Relaxed structures: In2Ga2Al3Sb7

In In2Ga2Al3Sb7, every Ga atom was replaced by B, Ti, Au or Tl. Each began in the structure of In2Ga2Al3Sb7, and the atoms and the lattice relaxed within its symmetry.

In2Ga2Al3Sb7 (R3m), relaxed in r2SCAN (VASP):
{"group": "R3m", "cell": {"a": 4.436, "c": 76.213}, "sites": [["Al", "3a", 0, 0, 0.1439], ["Al", "3a", 0, 0, 0.5703], ["Al", "3a", 0, 0, 0.8571], ["Ga", "3a", 0, 0, 0.0008], ["Ga", "3a", 0, 0, 0.7134], ["In", "3a", 0, 0, 0.2859], ["In", "3a", 0, 0, 0.4289], ["Sb", "3a", 0, 0, 0.0357], ["Sb", "3a", 0, 0, 0.1791], ["Sb", "3a", 0, 0, 0.323], ["Sb", "3a", 0, 0, 0.4661], ["Sb", "3a", 0, 0, 0.6052], ["Sb", "3a", 0, 0, 0.7483], ["Sb", "3a", 0, 0, 0.8923]]}

In2Ga2Al3Sb7 (R3m), relaxed in PBEsol (VASP):
{"group": "R3m", "cell": {"a": 4.421, "c": 75.901}, "sites": [["Al", "3a", 0, 0, 0.1438], ["Al", "3a", 0, 0, 0.5703], ["Al", "3a", 0, 0, 0.8571], ["Ga", "3a", 0, 0, 0.0008], ["Ga", "3a", 0, 0, 0.7134], ["In", "3a", 0, 0, 0.286], ["In", "3a", 0, 0, 0.4288], ["Sb", "3a", 0, 0, 0.0357], ["Sb", "3a", 0, 0, 0.1791], ["Sb", "3a", 0, 0, 0.323], ["Sb", "3a", 0, 0, 0.466], ["Sb", "3a", 0, 0, 0.6053], ["Sb", "3a", 0, 0, 0.7482], ["Sb", "3a", 0, 0, 0.8924]]}

In2B2Al3Sb7 (R3m), relaxed in PBEsol (VASP):
{"group": "R3m", "cell": {"a": 4.236, "c": 73.988}, "sites": [["Al", "3a", 0, 0, 0.1428], ["Al", "3a", 0, 0, 0.4272], ["Al", "3a", 0, 0, 0.8585], ["B", "3a", 0, 0, 0.2894], ["B", "3a", 0, 0, 0.9953], ["In", "3a", 0, 0, 0.5757], ["In", "3a", 0, 0, 0.7084], ["Sb", "3a", 0, 0, 0.1069], ["Sb", "3a", 0, 0, 0.2586], ["Sb", "3a", 0, 0, 0.3914], ["Sb", "3a", 0, 0, 0.5381], ["Sb", "3a", 0, 0, 0.6705], ["Sb", "3a", 0, 0, 0.8225], ["Sb", "3a", 0, 0, 0.9647]]}

In2Ti2Al3Sb7 (R3m), spin-polarized, unstable to distortion according to a learned potential, relaxed in PBEsol (VASP):
{"group": "R3m", "cell": {"a": 4.509, "c": 69.226}, "sites": [["Al", "3a", 0, 0, 0.1427], ["Al", "3a", 0, 0, 0.4256], ["Al", "3a", 0, 0, 0.86], ["In", "3a", 0, 0, 0.5793], ["In", "3a", 0, 0, 0.7055], ["Sb", "3a", 0, 0, 0.104], ["Sb", "3a", 0, 0, 0.2632], ["Sb", "3a", 0, 0, 0.3871], ["Sb", "3a", 0, 0, 0.5384], ["Sb", "3a", 0, 0, 0.6636], ["Sb", "3a", 0, 0, 0.8212], ["Sb", "3a", 0, 0, 0.9573], ["Ti", "3a", 0, 0, 0.3078], ["Ti", "3a", 0, 0, 0.9945]]}

In2Au2Al3Sb7 (R3m), relaxed in PBEsol (VASP):
{"group": "R3m", "cell": {"a": 4.44, "c": 74.84}, "sites": [["Al", "3a", 0, 0, 0.1425], ["Al", "3a", 0, 0, 0.4288], ["Al", "3a", 0, 0, 0.8564], ["Au", "3a", 0, 0, 0.0013], ["Au", "3a", 0, 0, 0.2886], ["In", "3a", 0, 0, 0.572], ["In", "3a", 0, 0, 0.7123], ["Sb", "3a", 0, 0, 0.1068], ["Sb", "3a", 0, 0, 0.2534], ["Sb", "3a", 0, 0, 0.3932], ["Sb", "3a", 0, 0, 0.5343], ["Sb", "3a", 0, 0, 0.6746], ["Sb", "3a", 0, 0, 0.8206], ["Sb", "3a", 0, 0, 0.9652]]}

In2Tl2Al3Sb7 (R3m), relaxed in PBEsol (VASP):
{"group": "R3m", "cell": {"a": 4.524, "c": 77.808}, "sites": [["Al", "3a", 0, 0, 0.1455], ["Al", "3a", 0, 0, 0.5686], ["Al", "3a", 0, 0, 0.8571], ["In", "3a", 0, 0, 0.2823], ["In", "3a", 0, 0, 0.4322], ["Sb", "3a", 0, 0, 0.0355], ["Sb", "3a", 0, 0, 0.18], ["Sb", "3a", 0, 0, 0.3185], ["Sb", "3a", 0, 0, 0.4685], ["Sb", "3a", 0, 0, 0.6029], ["Sb", "3a", 0, 0, 0.7527], ["Sb", "3a", 0, 0, 0.8915], ["Tl", "3a", 0, 0, 0.7159], ["Tl", "3a", 0, 0, 0.9989]]}

In2Au2Al3Sb7 (R3m), held on the lattice of In2Ga2Al3Sb7, relaxed in r2SCAN (VASP):
{"group": "R3m", "cell": {"a": 4.438, "c": 76.153}, "sites": [["Al", "3a", 0, 0, 0.1439], ["Al", "3a", 0, 0, 0.5709], ["Al", "3a", 0, 0, 0.8575], ["Au", "3a", 0, 0, 0.7122], ["Au", "3a", 0, 0, 0.9992], ["In", "3a", 0, 0, 0.2871], ["In", "3a", 0, 0, 0.4285], ["Sb", "3a", 0, 0, 0.0349], ["Sb", "3a", 0, 0, 0.1793], ["Sb", "3a", 0, 0, 0.3245], ["Sb", "3a", 0, 0, 0.4659], ["Sb", "3a", 0, 0, 0.6061], ["Sb", "3a", 0, 0, 0.7471], ["Sb", "3a", 0, 0, 0.8928]]}

In2Au2Al3Sb7 (R3m), held on the lattice of In2Ga2Al3Sb7, relaxed in PBEsol (VASP):
{"group": "R3m", "cell": {"a": 4.425, "c": 75.802}, "sites": [["Al", "3a", 0, 0, 0.1438], ["Al", "3a", 0, 0, 0.5711], ["Al", "3a", 0, 0, 0.8575], ["Au", "3a", 0, 0, 0.7118], ["Au", "3a", 0, 0, 0.9991], ["In", "3a", 0, 0, 0.2875], ["In", "3a", 0, 0, 0.4283], ["Sb", "3a", 0, 0, 0.0347], ["Sb", "3a", 0, 0, 0.1793], ["Sb", "3a", 0, 0, 0.3249], ["Sb", "3a", 0, 0, 0.4658], ["Sb", "3a", 0, 0, 0.6064], ["Sb", "3a", 0, 0, 0.7467], ["Sb", "3a", 0, 0, 0.893]]}
